Relaxed structures: Hf2Ni2Sn

In Hf2Ni2Sn, every Hf atom was replaced by Mg, Sc or Ga. Each began in the structure of Hf2Ni2Sn, and the atoms and the lattice relaxed within its symmetry.

Ga2Ni2Sn (P4/mbm), held on the lattice of Hf2Ni2Sn, relaxed in PBE (VASP):
{"group": "P4/mbm", "cell": {"a": 7.075, "c": 3.396}, "sites": [["Ga", "4h", 0.149, 0.351, 0.5], ["Ni", "4g", 0.1374, 0.6374, 0], ["Sn", "2a", 0, 0, 0]]}
